Relaxed structures: Na2InAl

In Na2InAl, a fraction x of the Na atoms was replaced by K. Every composition used one cell of 8 atoms with 4 of these sites, and the atoms and the lattice relaxed.

Na2InAl (I-4m2), relaxed in PBEsol (VASP):
{"group": "I-4m2", "cell": {"a": 5.033, "c": 7.061}, "sites": [["Al", "2c", 0, 0.5, 0.25], ["In", "2a", 0, 0, 0], ["Na", "2b", 0, 0, 0.5], ["Na", "2d", 0, 0.5, 0.75]]}

KNaInAl (I-4m2), relaxed in PBEsol (VASP):
{"group": "I-4m2", "cell": {"a": 5.245, "c": 7.405}, "sites": [["Al", "2c", 0, 0.5, 0.25], ["In", "2a", 0, 0, 0], ["K", "2b", 0, 0, 0.5], ["Na", "2d", 0, 0.5, 0.75]]}

K2InAl (I-4m2), relaxed in PBEsol (VASP):
{"group": "I-4m2", "cell": {"a": 5.454, "c": 7.709}, "sites": [["Al", "2c", 0, 0.5, 0.25], ["In", "2a", 0, 0, 0], ["K", "2b", 0, 0, 0.5], ["K", "2d", 0, 0.5, 0.75]]}
